Relaxed structures: Y3Rh4In7

One point defect at a time was put into Y3Rh4In7: Rh vacancy (9-fold site); Y-on-Rh antisite (9-fold site). The perfect cell has 28 atoms. Its lattice was held, and the atoms relaxed.

A neutral Rh vacancy (9-fold site) in Y3Rh4In7 (P-1), 28-atom cell, relaxed in r2SCAN:
27
Lattice="8.0711 -2.2087 0.0016 0.0005 -8.8331 -0.0002 -2.7911 2.2083 -8.387" pbc="T T T"
In -0.044 -4.403 -8.197
In -0.026 -0.011 -8.197
Rh 2.472 -4.404 -7.031
Rh 2.452 -0.017 -6.957
In 3.914 -6.633 -6.081
In 3.927 -2.203 -6.084
Rh -1.492 -4.397 -5.988
Rh -1.479 -0.021 -5.989
Y 0.615 -6.616 -5.901
Y 0.62 -2.215 -5.863
In 5.704 -8.836 -4.775
In 5.669 -4.416 -4.716
In 2.705 -8.829 -4.227
In 2.726 -4.417 -4.205
In -0.308 -4.415 -3.548
In -0.285 -0.001 -3.514
Y 4.741 -6.678 -2.474
Y 4.741 -2.167 -2.51
In 1.488 -6.536 -2.427
In 1.475 -2.287 -2.406
Rh 6.881 -8.821 -2.241
Rh 6.863 -4.43 -2.228
Rh 2.675 -8.826 -1.472
In 5.094 -4.384 -0.251
In 5.154 -8.874 -0.226
Y -0.019 -0.004 -0.066
Y 7.712 -6.622 -0.004

A neutral Rh vacancy (9-fold site) in Y3Rh4In7 (P-1), 28-atom cell, relaxed in PBEsol:
27
Lattice="8.0151 -2.19 -0.0041 0.0011 -8.7558 -0.0004 -2.766 2.1889 -8.3276" pbc="T T T"
In -0.033 -4.344 -8.151
In -0.027 -0.025 -8.145
Rh 2.456 -4.365 -6.979
Rh 2.432 -0.021 -6.911
In 3.916 -2.183 -6.063
In 3.883 -6.576 -6.041
Rh -1.48 -4.36 -5.963
Y 0.605 -6.556 -5.868
Rh -1.445 -0.018 -5.933
Y 0.626 -2.196 -5.815
In 5.664 -8.758 -4.731
In 5.635 -4.379 -4.678
In 2.695 -8.757 -4.201
In 2.719 -4.374 -4.181
In -0.306 -4.377 -3.539
In -0.262 -0.003 -3.474
Y 4.713 -6.625 -2.462
Y 4.72 -2.144 -2.493
In 1.494 -6.457 -2.419
In 1.478 -2.291 -2.393
Rh 6.842 -8.741 -2.209
Rh 6.821 -4.399 -2.201
Rh 2.636 -8.749 -1.469
In 5.031 -4.349 -0.262
In 5.098 -8.796 -0.229
Y -0.021 0.015 -0.061
Y 7.652 -6.578 -0.022

A neutral Y-on-Rh antisite (9-fold site) in Y3Rh4In7 (P-1), 28-atom cell, relaxed in r2SCAN:
28
Lattice="8.0711 -2.2087 0.0016 0.0005 -8.8331 -0.0002 -2.7911 2.2083 -8.387" pbc="T T T"
Y 4.615 -4.209 -8.165
In -0.034 -4.804 -8.125
In 0.244 0.355 -8.098
Rh 2.753 -0.004 -7.03
Rh 2.334 -4.363 -6.876
Rh -1.616 -0.184 -6.329
In 4.011 -6.586 -6.02
Y 0.57 -2.146 -5.964
Rh -1.378 -4.344 -5.936
In 3.809 -2.231 -5.901
Y 0.785 -6.572 -5.688
In 5.785 -8.903 -4.99
In 5.695 -4.414 -4.688
In 2.742 -8.756 -4.337
In 2.733 -4.42 -4.113
In -0.432 -0.025 -3.779
In -0.269 -4.402 -3.463
In 1.502 -1.924 -2.63
Y 4.72 -6.633 -2.52
Y 4.775 -2.21 -2.511
Rh 6.78 -8.864 -2.425
In 1.341 -6.927 -2.395
Rh 6.976 -4.41 -2.173
Rh 3.088 -8.842 -1.64
Y 2.048 -4.343 -1.046
In 5.068 -4.372 -0.283
In 5.385 -8.829 -0.184
Y 7.969 -2.516 -0.092

A neutral Y-on-Rh antisite (9-fold site) in Y3Rh4In7 (P-1), 28-atom cell, relaxed in PBEsol:
28
Lattice="8.0151 -2.19 -0.0041 0.0011 -8.7558 -0.0004 -2.766 2.1889 -8.3276" pbc="T T T"
In -0.028 -4.795 -8.08
Y 4.598 -4.154 -8.109
In 0.235 0.379 -8.057
Rh 2.724 -0.008 -6.994
Rh 2.31 -4.328 -6.817
Rh -1.607 -0.192 -6.3
In 3.985 -6.518 -5.98
Rh -1.357 -4.299 -5.907
Y 0.568 -2.122 -5.925
In 3.779 -2.217 -5.849
Y 0.781 -6.515 -5.64
In 5.742 -8.826 -4.969
In 5.657 -4.375 -4.654
In 2.718 -8.678 -4.326
In 2.713 -4.387 -4.066
In -0.42 -0.032 -3.759
In -0.257 -4.36 -3.443
In 1.502 -1.915 -2.591
Y 4.701 -6.557 -2.516
Y 4.754 -2.211 -2.488
Rh 6.723 -8.792 -2.424
In 1.335 -6.866 -2.377
Rh 6.925 -4.372 -2.145
Rh 3.118 -8.758 -1.68
Y 2.038 -4.318 -1.009
In 5.02 -4.348 -0.277
In 5.36 -8.739 -0.185
Y 7.899 -2.483 -0.088
